Computed properties of Ba2ReGeO6 (P-3m1)

This crystal was built from BaMnO3 (P63/mmc) by replacing Mn by Ti, then replacing Ti by Re, then replacing 50% of the Re by Ge in an ordered pattern.

How was it computed?
Structure relaxed by PBEsol in the program GPAW. Also run on that structure: rSCAN (VASP). Relaxed separately: the machine-learned potential SevenNet-0.

Computing times, on virtual CPUs of a shared server
Method | k-points | One run
PBEsol (GPAW) | 7×7×6 | 2.1 min on 8 CPUs
rSCAN (VASP) | 7×7×6 | not given
SevenNet-0 | n/a | under 1 s on 1 CPU
One run is the wall time to compute the 10-atom cell from scratch, at fixed geometry with those k-points, plus any analysis of its bands, orbitals and charges, which differs between methods.

A machine-learned potential finds that this structure, once disturbed, distorts and gains at least 10 meV per atom. The density of states is a broadened average over interpolated bands, and can be 20% or more from the value at the Fermi level itself. Spin-orbit coupling is left out of the properties listed below, though the crystal holds Re. The spins were started parallel, and another order may lie lower.

Where are the atoms?
data_Ba2ReGeO6
_symmetry_space_group_name_H-M 'P-3m1'
_symmetry_Int_Tables_number 164
_cell_length_a 5.719
_cell_length_b 5.719
_cell_length_c 5.213
_cell_angle_alpha 90
_cell_angle_beta 90
_cell_angle_gamma 120
loop_
_atom_site_label
_atom_site_fract_x
_atom_site_fract_y
_atom_site_fract_z
O1 0.1504 0.3009 0.2643
Ge1 0 0 0.5
Re1 0 0 0
Ba1 0.6667 0.3333 0.2858

What does the calculation predict?
Property | Method and value
Band gap (eV) | PBEsol gives 0.00, rSCAN gives 0.88
Formation energy (eV/atom) | PBEsol gives −2.042, SevenNet-0 gives −2.093
Spin moment per atom (μB) | PBEsol gives 0.27, rSCAN gives 0.30
Volume per atom (Å³) | PBEsol gives 14.76, SevenNet-0 gives 14.94
Bulk modulus (GPa) | SevenNet-0 gives 74
Density of states within 0.4 eV of E_F (states/eV per atom) | PBEsol gives 0.21

It has no band gap in PBEsol, and the states at the Fermi level are mainly Re d.

What is known of its stability?
At 0 K, SevenNet-0 finds a vibration that is very soft or unstable.